Crystal record: BaCaAu4Si4 (Cmmm)

BaCaAu4Si4 was modelled from CaAu2Ge2 (I4/mmm) by replacing Ge by Si, then replacing 50% of the Ca by Ba in an ordered pattern.

Our DFT code relaxed the cell in r2SCAN, with our DFT code's soft PAW datasets, plane waves to 500 eV, Gaussian smearing of 0.1 eV. A copy was also relaxed with the hybrid HSE06 (our DFT code) and PBEsol (our DFT code).

Computing times, on virtual CPUs of a shared AMD EPYC server
Method | k-points | One run
r2SCAN (our DFT code) | 9×9×7 | 2.3 min on 1 CPU
PBEsol (our DFT code) | 9×9×7 | 87 s on 1 CPU
r2SCAN+rVV10 (VASP) | 9×9×7 | not given
TM (VASP) | 9×9×7 | not given
HSEsol (our DFT code) | 9×9×7 | 59 s on 16 CPUs
HSE06 (our DFT code) | 9×9×7 | 56 s on 16 CPUs
One run is the wall time to compute the 10-atom cell from scratch, at fixed geometry with those k-points, plus any analysis of its bands, orbitals and charges, which differs between methods.

HSE06 tends to make a metal's bands too wide and its moments too large, so a GGA is often nearer to measurement. The density of states is a broadened average over interpolated bands, and can be 20% or more from the value at the Fermi level itself.

The crystal is orthorhombic (Cmmm). Its primitive cell in JSON:
{"lattice_angstrom": [[-2.2219, -2.2219, -5.0521], [2.2219, 2.2219, -5.0521], [4.4777, -4.4777, 0.0]], "species": ["Ba", "Ca", "Si", "Si", "Si", "Si", "Au", "Au", "Au", "Au"], "fractional": [[0.0, 0.0, 0.0], [0.5, 0.5, 0.5], [0.1168, 0.1168, 0.5], [0.6198, 0.6198, 0.0], [0.3802, 0.3802, 0.0], [0.8832, 0.8832, 0.5], [0.5, 0.0, 0.7396], [0.0, 0.5, 0.2604], [0.0, 0.5, 0.7396], [0.5, 0.0, 0.2604]]}

At 0 K, r2SCAN finds no imaginary vibration at the zone centre. Its r2SCAN energy of mixing from CaAu2Si2 and BaAu2Si2 in the I4/mmm structure is +15 meV/atom.

Property | Method and value
Formation energy (eV/atom) | r2SCAN gives −0.476, HSE06 gives −0.432, PBEsol gives −0.520
Volume per atom (Å³) | r2SCAN gives 20.11, HSE06 gives 20.06, PBEsol gives 19.60
Bulk modulus (GPa) | PBEsol gives 98
Density of states within 0.4 eV of E_F (states/eV per atom) | r2SCAN gives 0.32, HSE06 gives 0.28, PBEsol gives 0.34

It has no band gap in r2SCAN. It has none in HSEsol or HSE06 either.